Relaxed structures: Ba3SrTa2O9

Biaxial strain was applied to Ba3SrTa2O9 in the (0001) plane. Positive strain is tensile. The atoms and the rest of the lattice relaxed, so that the only stress is the imposed one.

Ba3SrTa2O9 (P-3m1), -2% biaxial strain in the (0001) plane, relaxed in r2SCAN:
{"group": "P-3m1", "cell": {"a": 5.842, "c": 7.766}, "sites": [["Ba", "1a", 0, 0, 0], ["Ba", "2d", "1/3", "2/3", 0.3005], ["O", "3e", 0, 0.5, 0], ["O", "6i", 0.1752, 0.3504, 0.7051], ["Sr", "1b", 0, 0, 0.5], ["Ta", "2d", "1/3", "2/3", 0.8361]]}

Ba3SrTa2O9 (P-3m1), -2% biaxial strain in the (0001) plane, relaxed in PBEsol:
{"group": "P-3m1", "cell": {"a": 5.791, "c": 7.821}, "sites": [["Ba", "1a", 0, 0, 0], ["Ba", "2d", "1/3", "2/3", 0.2894], ["O", "3e", 0, 0.5, 0], ["O", "6i", 0.1729, 0.3458, 0.7077], ["Sr", "1b", 0, 0, 0.5], ["Ta", "2d", "1/3", "2/3", 0.8354]]}

Ba3SrTa2O9 (P-3m1), -1% biaxial strain in the (0001) plane, relaxed in r2SCAN:
{"group": "P-3m1", "cell": {"a": 5.902, "c": 7.669}, "sites": [["Ba", "1a", 0, 0, 0], ["Ba", "2d", "1/3", "2/3", 0.3053], ["O", "3e", 0, 0.5, 0], ["O", "6i", 0.1766, 0.3533, 0.7027], ["Sr", "1b", 0, 0, 0.5], ["Ta", "2d", "1/3", "2/3", 0.8357]]}

Ba3SrTa2O9 (P-3m1), -1% biaxial strain in the (0001) plane, relaxed in PBEsol:
{"group": "P-3m1", "cell": {"a": 5.85, "c": 7.725}, "sites": [["Ba", "1a", 0, 0, 0], ["Ba", "2d", "1/3", "2/3", 0.2934], ["O", "3e", 0, 0.5, 0], ["O", "6i", 0.1743, 0.3485, 0.7056], ["Sr", "1b", 0, 0, 0.5], ["Ta", "2d", "1/3", "2/3", 0.8348]]}

Ba3SrTa2O9 (P-3m1), +1% biaxial strain in the (0001) plane, relaxed in r2SCAN:
{"group": "P-3m1", "cell": {"a": 6.021, "c": 7.48}, "sites": [["Ba", "1a", 0, 0, 0], ["Ba", "2d", "1/3", "2/3", 0.3162], ["O", "3e", 0, 0.5, 0], ["O", "6i", 0.1796, 0.3592, 0.6976], ["Sr", "1b", 0, 0, 0.5], ["Ta", "2d", "1/3", "2/3", 0.8351]]}

Ba3SrTa2O9 (P-3m1), +1% biaxial strain in the (0001) plane, relaxed in PBEsol:
{"group": "P-3m1", "cell": {"a": 5.968, "c": 7.512}, "sites": [["Ba", "1a", 0, 0, 0], ["Ba", "2d", "1/3", "2/3", 0.3065], ["O", "3e", 0, 0.5, 0], ["O", "6i", 0.1774, 0.3549, 0.6999], ["Sr", "1b", 0, 0, 0.5], ["Ta", "2d", "1/3", "2/3", 0.8344]]}

Ba3SrTa2O9 (P-3m1), +2% biaxial strain in the (0001) plane, relaxed in r2SCAN:
{"group": "P-3m1", "cell": {"a": 6.081, "c": 7.398}, "sites": [["Ba", "1a", 0, 0, 0], ["Ba", "2d", "1/3", "2/3", 0.3208], ["O", "3e", 0, 0.5, 0], ["O", "6i", 0.181, 0.3621, 0.6952], ["Sr", "1b", 0, 0, 0.5], ["Ta", "2d", "1/3", "2/3", 0.8349]]}

Ba3SrTa2O9 (P-3m1), +2% biaxial strain in the (0001) plane, relaxed in PBEsol:
{"group": "P-3m1", "cell": {"a": 6.027, "c": 7.405}, "sites": [["Ba", "1a", 0, 0, 0], ["Ba", "2d", "1/3", "2/3", 0.3147], ["O", "3e", 0, 0.5, 0], ["O", "6i", 0.1792, 0.3584, 0.6966], ["Sr", "1b", 0, 0, 0.5], ["Ta", "2d", "1/3", "2/3", 0.8346]]}

Ba3SrTa2O9 (P-3m1), +2% biaxial strain in the (0001) plane, other dimensions held, relaxed in r2SCAN:
{"group": "P-3m1", "cell": {"a": 6.081, "c": 7.571}, "sites": [["Ba", "1a", 0, 0, 0], ["Ba", "2d", "1/3", "2/3", 0.3058], ["O", "3e", 0, 0.5, 0], ["O", "6i", 0.1798, 0.3597, 0.6999], ["Sr", "1b", 0, 0, 0.5], ["Ta", "2d", "1/3", "2/3", 0.8334]]}

Ba3SrTa2O9 (P-3m1), +2% biaxial strain in the (0001) plane, other dimensions held, relaxed in PBEsol:
{"group": "P-3m1", "cell": {"a": 6.027, "c": 7.621}, "sites": [["Ba", "1a", 0, 0, 0], ["Ba", "2d", "1/3", "2/3", 0.2938], ["O", "3e", 0, 0.5, 0], ["O", "6i", 0.1775, 0.355, 0.7029], ["Sr", "1b", 0, 0, 0.5], ["Ta", "2d", "1/3", "2/3", 0.8325]]}
